Relaxed structures: ZrNb3C4

In ZrNb3C4, one Nb atom in 12 (site 2 of 2) was replaced by Sc or Hf. All runs used one cell of 32 atoms, in which the atoms and the lattice relaxed.

Sc substituting for Nb (site 2 of 2) in ZrNb3C4 (R-3m), 1 in 12, relaxed in PBE (VASP):
{"group": "R-3m", "cell": {"a": 6.418, "c": 31.513}, "sites": [["C", "6c", 0, 0, 0.1222], ["C", "6c", 0, 0, 0.3742], ["C", "18h", 0.0004, 0.5002, 0.1223], ["C", "18h", 0.0044, 0.5022, 0.3748], ["Nb", "6c", 0, 0, 0.251], ["Nb", "9e", 0, 0.5, 0], ["Nb", "18h", 0.0004, 0.5002, 0.7482], ["Sc", "3a", 0, 0, 0], ["Zr", "3b", 0, 0, 0.5], ["Zr", "9d", 0, 0.5, 0.5]]}

Hf substituting for Nb (site 2 of 2) in ZrNb3C4 (R-3m), 1 in 12, relaxed in PBE (VASP):
{"group": "R-3m", "cell": {"a": 6.422, "c": 31.535}, "sites": [["C", "6c", 0, 0, 0.1257], ["C", "6c", 0, 0, 0.3777], ["C", "18h", 0.0005, 0.5003, 0.6223], ["C", "18h", 0.0032, 0.5016, 0.8747], ["Hf", "3b", 0, 0, 0.5], ["Nb", "6c", 0, 0, 0.2485], ["Nb", "9d", 0, 0.5, 0.5], ["Nb", "18h", 0.0007, 0.5003, 0.7515], ["Zr", "3a", 0, 0, 0], ["Zr", "9e", 0, 0.5, 0]]}
